Computed properties of CaHfN2 (Imma)

CaHfN2 was built from CaHfN2 (R-3m) by rearranging the Ca and Hf atoms into a pattern of space group P-1.

r2SCAN: meta-GGA DFT (VASP), gave the structure
WC+SOC: all-electron DFT with the Wu-Cohen GGA (Elk), at the r2SCAN geometry
PET-OMat-S: machine-learned potential, relaxed for itself

Computing times, on virtual CPUs of a shared Intel Xeon server
Method | k-points | One run
r2SCAN (VASP) | 6×6×6 | not given
r2SCAN (GPAW) | 6×6×6 | 19 min on 8 CPUs
WC+SOC (Elk) | 6×6×6 | not given
TPSS (VASP) | 6×6×6 | not given
HLE17 (VASP) | 6×6×6 | not given
HSE06 (VASP) | 6×6×6 | not given
PET-OMat-S | n/a | under 1 s on 1 CPU
One run is the wall time to compute the 16-atom cell from scratch, at fixed geometry with those k-points, plus any analysis of its bands, orbitals and charges, which differs between methods. HSE06 (VASP) takes its exact exchange from every second k-point along each axis.

A machine-learned potential finds that this structure, once disturbed, distorts and gains at least 23 meV per atom. The density of states is a broadened average over interpolated bands, and can be 20% or more from the value at the Fermi level itself.

The crystal is orthorhombic (Imma). Its primitive cell in fractional coordinates:
a, b, c = 6.623, 6.623, 6.555 Å; α, β, γ = 60.34°, 119.66°, 119.67°
N 0.2618 0.2382 0.7618
N 0.2669 0.7669 0.75
N 0.7152 0.2152 0.75
N 0.7382 0.7618 0.7382
N 0.7331 0.2331 0.25
N 0.7382 0.7618 0.2382
N 0.2618 0.2382 0.2618
N 0.2848 0.7848 0.25
Ca 0 0 0
Ca 0 0.5 0
Ca 0 0.5 0.5
Ca 0.5 0.5 0.5
Hf 0.5 0 0
Hf 0.5 0.5 0
Hf 0 0 0.5
Hf 0.5 0 0.5

Method | Formation energy (eV/atom) | Volume per atom (Å³) | Bulk modulus (GPa) | Density of states within 0.4 eV of E_F (states/eV per atom)
r2SCAN | −1.710 | 12.80 | n/a | 0.07
WC+SOC | n/a | n/a | n/a | 0.12
PET-OMat-S | −1.501 | 12.95 | 173 | n/a

It has no band gap in r2SCAN, and the states at the Fermi level are mainly N p and Hf d.

A sample of this composition has been made, with a cell that fits Fm-3m (Rom et al., 2024).

At 0 K, PET-OMat-S finds it unstable, with imaginary vibration at the zone centre (down to 251i cm⁻¹). In r2SCAN another ordering, of space group R-3m, lies 177 meV/atom lower.